Relaxed structures: InAl2N3

In InAl2N3, one Al atom in 12 (site 4 of 4) was replaced by Co or Ge. All runs used one cell of 36 atoms, in which the atoms and the lattice relaxed.

InAl2N3 (Cm), relaxed in r2SCAN (VASP):
{"group": "Cm", "cell": {"a": 11.986, "b": 3.229, "c": 7.659, "beta": 104.67}, "sites": [["Al", "2a", 0.0495, 0, 0.6088], ["Al", "2a", 0.1044, 0, 0.2258], ["Al", "2a", 0.3949, 0, 0.2746], ["Al", "2a", 0.4506, 0, 0.8949], ["In", "2a", 0.2214, 0.5, 0.9531], ["In", "2a", 0.2785, 0.5, 0.5496], ["N", "2a", 0.0844, 0.5, 0.0881], ["N", "2a", 0.1338, 0.5, 0.6692], ["N", "2a", 0.2602, 0, 0.3647], ["N", "2a", 0.3373, 0, 0.023], ["N", "2a", 0.4412, 0.5, 0.7542], ["N", "2a", 0.4838, 0.5, 0.3541]]}

Co substituting for Al (site 4 of 4) in InAl2N3 (Cm), 1 in 12, spin-polarized, relaxed in PBE (VASP):
36
Lattice="1.9594 0 -7.4693 6.0532 -4.8908 -0.0054 -6.0532 -4.8908 0.0054" pbc="T T T"
In 5.24 -6.521 -7.125
In -0.811 -4.898 -7.117
In 5.242 -3.254 -7.122
Al 2.355 -8.151 -6.682
Al 2.355 -4.891 -6.682
Al 2.345 -1.63 -6.679
N 2.189 -6.521 -5.645
N -3.864 -4.891 -5.625
N 2.189 -3.26 -5.63
N -0.304 -8.147 -4.994
N -0.304 -4.895 -4.994
N -0.309 -1.63 -4.996
Al 6.648 -4.891 -4.552
Al 0.601 -6.521 -4.547
Al 0.595 -3.26 -4.547
In 3.751 -6.521 -4.11
In -2.283 -4.899 -4.102
In 3.77 -3.252 -4.108
N -2.488 -6.521 -2.714
N 0.961 -6.521 -2.663
N 3.619 -4.883 -2.735
N -2.434 -3.268 -2.729
N -5.172 -4.889 -2.639
N 0.881 -3.262 -2.644
Al 1.814 -8.157 -2.05
Al 1.814 -4.885 -2.05
Al 1.772 -1.63 -2.041
Co -0.823 -6.521 -1.694
Al 5.227 -4.901 -1.7
Al -0.826 -3.251 -1.695
N -0.849 -1.63 -0.662
N -0.848 -8.203 -0.645
N -0.848 -4.839 -0.645
N 2.018 -8.156 -0.172
N 2.018 -4.886 -0.172
N 2.008 -1.63 -0.165

Ge substituting for Al (site 4 of 4) in InAl2N3 (Cm), 1 in 12, relaxed in PBE (VASP):
36
Lattice="1.973 0 -7.5169 6.0684 -4.8862 -0.0124 -6.0684 -4.8862 0.0124" pbc="T T T"
In 5.273 -6.515 -7.163
In -0.825 -4.881 -7.122
In 5.244 -3.263 -7.135
Al 2.376 -8.139 -6.714
Al 2.376 -4.891 -6.714
Al 2.362 -1.629 -6.733
N 2.192 -6.515 -5.674
N -3.887 -4.885 -5.678
N 2.182 -3.259 -5.691
N -0.29 -8.144 -5.009
N -0.29 -4.886 -5.009
N -0.296 -1.629 -5.02
Al 0.603 -6.515 -4.597
Al 6.675 -4.89 -4.592
Al 0.607 -3.254 -4.579
In -2.294 -4.877 -4.151
In 3.775 -3.267 -4.163
In 3.786 -6.515 -4.144
N -2.434 -6.515 -2.726
N 0.89 -6.515 -2.655
N 3.627 -4.881 -2.745
N -2.441 -3.263 -2.733
N 0.897 -3.255 -2.662
N -5.171 -4.888 -2.65
Al 1.839 -8.17 -2.06
Al 1.839 -4.86 -2.06
Al 1.8 -1.629 -2.045
Ge -0.827 -6.515 -1.697
Al 5.245 -4.901 -1.728
Al -0.824 -3.242 -1.715
N -0.856 -8.135 -0.662
N -0.856 -4.895 -0.662
N -0.842 -1.629 -0.674
N 2.009 -8.139 -0.181
N 2.009 -4.891 -0.181
N 2.018 -1.629 -0.174

Ge substituting for Al (site 4 of 4) in InAl2N3 (Cm), 1 in 12, relaxed in r2SCAN (VASP):
36
Lattice="1.952 0 -7.4546 6.0218 -4.845 -0.0075 -6.0218 -4.845 0.0075" pbc="T T T"
In 5.227 -6.46 -7.1
In -0.824 -4.839 -7.064
In 5.198 -3.236 -7.071
Al 2.351 -8.071 -6.661
Al 2.351 -4.849 -6.661
Al 2.338 -1.615 -6.679
N 2.17 -6.46 -5.627
N -3.862 -4.843 -5.637
N 2.16 -3.232 -5.644
N -0.293 -8.075 -4.968
N -0.293 -4.845 -4.968
N -0.299 -1.615 -4.979
Al 0.593 -6.46 -4.558
Al 6.62 -4.849 -4.55
Al 0.598 -3.226 -4.542
In 3.75 -6.46 -4.109
In -2.283 -4.839 -4.119
In 3.738 -3.236 -4.127
N -2.413 -6.46 -2.7
N 3.599 -4.839 -2.72
N -2.423 -3.236 -2.713
N 0.88 -6.46 -2.631
N -5.13 -4.847 -2.633
N 0.892 -3.228 -2.641
Al 1.825 -8.1 -2.041
Al 1.825 -4.82 -2.041
Al 1.787 -1.615 -2.026
Ge -0.821 -6.46 -1.682
Al 5.204 -4.859 -1.711
Al -0.818 -3.216 -1.703
N -0.851 -8.064 -0.659
N -0.851 -4.856 -0.659
N -0.837 -1.615 -0.67
N 1.994 -8.07 -0.177
N 1.994 -4.85 -0.177
N 2.004 -1.615 -0.17
